Relaxed structures: Tl2RhF6

A uniaxial stress strained Tl2RhF6 along [110]. Positive strain is tensile. Indices refer to the conventional cell of the ordered crystal (Fm-3m). The atoms and the rest of the lattice relaxed, so that the only stress is the imposed one.

Tl2RhF6 (Fm-3m), spin-polarized, unstable to distortion according to a learned potential, relaxed in r2SCAN:
{"group": "Fm-3m", "cell": {"a": 8.467}, "sites": [["F", "24e", 0, 0, 0.227], ["Rh", "4a", 0, 0, 0], ["Tl", "8c", 0.25, 0.25, 0.25]]}

Tl2RhF6 (Fm-3m), spin-polarized, unstable to distortion according to a learned potential, relaxed in PBEsol:
{"group": "Fm-3m", "cell": {"a": 8.462}, "sites": [["F", "24e", 0, 0, 0.2267], ["Rh", "4a", 0, 0, 0], ["Tl", "8c", 0.25, 0.25, 0.25]]}

Tl2RhF6 (Fm-3m), -1% uniaxial strain along [110], spin-polarized, relaxed in r2SCAN:
{"group": "Immm", "cell": {"a": 5.892, "b": 5.927, "c": 8.888}, "sites": [["F", "4i", 0, 0, 0.2202], ["F", "8n", 0.2282, 0.227, 0], ["Rh", "2a", 0, 0, 0], ["Tl", "4j", 0, 0.5, 0.2492]]}

Tl2RhF6 (Fm-3m), -1% uniaxial strain along [110], spin-polarized, relaxed in PBEsol:
{"group": "Immm", "cell": {"a": 5.924, "b": 6.003, "c": 8.495}, "sites": [["F", "4i", 0, 0, 0.2259], ["F", "8n", 0.2286, 0.2261, 0], ["Rh", "2a", 0, 0, 0], ["Tl", "4j", 0, 0.5, 0.2483]]}

Tl2RhF6 (Fm-3m), -2% uniaxial strain along [110], spin-polarized, relaxed in r2SCAN:
{"group": "Immm", "cell": {"a": 5.867, "b": 5.918, "c": 8.916}, "sites": [["F", "4i", 0, 0, 0.2195], ["F", "8n", 0.2291, 0.2274, 0], ["Rh", "2a", 0, 0, 0], ["Tl", "4j", 0, 0.5, 0.2486]]}

Tl2RhF6 (Fm-3m), -2% uniaxial strain along [110], spin-polarized, relaxed in PBEsol:
{"group": "Immm", "cell": {"a": 5.864, "b": 6.024, "c": 8.531}, "sites": [["F", "4i", 0, 0, 0.2251], ["F", "8n", 0.2306, 0.2255, 0], ["Rh", "2a", 0, 0, 0], ["Tl", "4j", 0, 0.5, 0.2465]]}

Tl2RhF6 (Fm-3m), -3% uniaxial strain along [110], spin-polarized, relaxed in r2SCAN:
{"group": "Immm", "cell": {"a": 5.807, "b": 5.945, "c": 8.941}, "sites": [["F", "4i", 0, 0, 0.2189], ["F", "8n", 0.2312, 0.2265, 0], ["Rh", "2a", 0, 0, 0], ["Tl", "4j", 0, 0.5, 0.2467]]}

Tl2RhF6 (Fm-3m), -3% uniaxial strain along [110], spin-polarized, relaxed in PBEsol:
{"group": "Immm", "cell": {"a": 5.804, "b": 6.046, "c": 8.563}, "sites": [["F", "4i", 0, 0, 0.2245], ["F", "8n", 0.2325, 0.2249, 0], ["Rh", "2a", 0, 0, 0], ["Tl", "4j", 0, 0.5, 0.2445]]}

Tl2RhF6 (Fm-3m), -3% uniaxial strain along [110], other dimensions held, spin-polarized, relaxed in r2SCAN:
{"group": "Immm", "cell": {"a": 5.807, "b": 5.987, "c": 8.467}, "sites": [["F", "4i", 0, 0, 0.2304], ["F", "8n", 0.2317, 0.2251, 0], ["Rh", "2a", 0, 0, 0], ["Tl", "4j", 0, 0.5, 0.2457]]}

Tl2RhF6 (Fm-3m), -3% uniaxial strain along [110], other dimensions held, spin-polarized, relaxed in PBEsol:
{"group": "Immm", "cell": {"a": 5.804, "b": 5.983, "c": 8.462}, "sites": [["F", "4i", 0, 0, 0.2269], ["F", "8n", 0.2328, 0.2272, 0], ["Rh", "2a", 0, 0, 0], ["Tl", "4j", 0, 0.5, 0.2456]]}
